Relaxed structures: WS2

Biaxial strain was applied to WS2 in the (0001) plane. Positive strain is tensile. The atoms and the rest of the lattice relaxed, so that the only stress is the imposed one.

WS2 (R3m), relaxed in PBEsol+D3(BJ) (our DFT code):
{"group": "R3m", "cell": {"a": 3.12, "c": 17.521}, "sites": [["S", "3a", 0, 0, 0.5764], ["S", "3a", 0, 0, 0.7555], ["W", "3a", 0, 0, 0.9994]]}

WS2 (R3m), -0.75% biaxial strain in the (0001) plane, relaxed in PBE+D3(BJ) (VASP):
{"group": "R3m", "cell": {"a": 3.133, "c": 18.176}, "sites": [["S", "3a", 0, 0, 0.579], ["S", "3a", 0, 0, 0.753], ["W", "3a", 0, 0, 0.9993]]}

WS2 (R3m), -0.75% biaxial strain in the (0001) plane, relaxed in PBEsol+D3(BJ) (our DFT code):
{"group": "R3m", "cell": {"a": 3.097, "c": 17.59}, "sites": [["S", "3a", 0, 0, 0.5763], ["S", "3a", 0, 0, 0.7556], ["W", "3a", 0, 0, 0.9994]]}

WS2 (R3m), -0.75% biaxial strain in the (0001) plane, relaxed in r2SCAN+D3(BJ) (our DFT code):
{"group": "R3m", "cell": {"a": 3.145, "c": 18.654}, "sites": [["S", "3a", 0, 0, 0.5819], ["S", "3a", 0, 0, 0.75], ["W", "3a", 0, 0, 0.9993]]}

WS2 (R3m), -1.5% biaxial strain in the (0001) plane, relaxed in PBE+D3(BJ) (VASP):
{"group": "R3m", "cell": {"a": 3.11, "c": 18.243}, "sites": [["S", "3a", 0, 0, 0.2469], ["S", "3a", 0, 0, 0.4212], ["W", "3a", 0, 0, 0.0007]]}

WS2 (R3m), -1.5% biaxial strain in the (0001) plane, relaxed in PBEsol+D3(BJ) (our DFT code):
{"group": "R3m", "cell": {"a": 3.074, "c": 17.661}, "sites": [["S", "3a", 0, 0, 0.5761], ["S", "3a", 0, 0, 0.7558], ["W", "3a", 0, 0, 0.9994]]}

WS2 (R3m), -1.5% biaxial strain in the (0001) plane, relaxed in r2SCAN+D3(BJ) (our DFT code):
{"group": "R3m", "cell": {"a": 3.122, "c": 18.727}, "sites": [["S", "3a", 0, 0, 0.5818], ["S", "3a", 0, 0, 0.7502], ["W", "3a", 0, 0, 0.9993]]}

WS2 (R3m), -2.25% biaxial strain in the (0001) plane, relaxed in PBE+D3(BJ) (VASP):
{"group": "R3m", "cell": {"a": 3.086, "c": 18.313}, "sites": [["S", "3a", 0, 0, 0.2467], ["S", "3a", 0, 0, 0.4213], ["W", "3a", 0, 0, 0.0007]]}

WS2 (R3m), -2.25% biaxial strain in the (0001) plane, relaxed in PBEsol+D3(BJ) (our DFT code):
{"group": "R3m", "cell": {"a": 3.05, "c": 17.733}, "sites": [["S", "3a", 0, 0, 0.576], ["S", "3a", 0, 0, 0.7559], ["W", "3a", 0, 0, 0.9994]]}

WS2 (R3m), -2.25% biaxial strain in the (0001) plane, relaxed in r2SCAN+D3(BJ) (our DFT code):
{"group": "R3m", "cell": {"a": 3.098, "c": 18.799}, "sites": [["S", "3a", 0, 0, 0.5817], ["S", "3a", 0, 0, 0.7503], ["W", "3a", 0, 0, 0.9993]]}

WS2 (R3m), -2.25% biaxial strain in the (0001) plane, other dimensions held, relaxed in PBE+D3(BJ) (VASP):
{"group": "R3m", "cell": {"a": 3.086, "c": 18.106}, "sites": [["S", "3a", 0, 0, 0.2458], ["S", "3a", 0, 0, 0.4222], ["W", "3a", 0, 0, 0.0006]]}

WS2 (R3m), -2.25% biaxial strain in the (0001) plane, other dimensions held, relaxed in PBEsol+D3(BJ) (our DFT code):
{"group": "R3m", "cell": {"a": 3.05, "c": 17.521}, "sites": [["S", "3a", 0, 0, 0.575], ["S", "3a", 0, 0, 0.7569], ["W", "3a", 0, 0, 0.9994]]}

WS2 (R3m), -2.25% biaxial strain in the (0001) plane, other dimensions held, relaxed in r2SCAN+D3(BJ) (our DFT code):
{"group": "R3m", "cell": {"a": 3.098, "c": 18.585}, "sites": [["S", "3a", 0, 0, 0.5808], ["S", "3a", 0, 0, 0.7512], ["W", "3a", 0, 0, 0.9993]]}
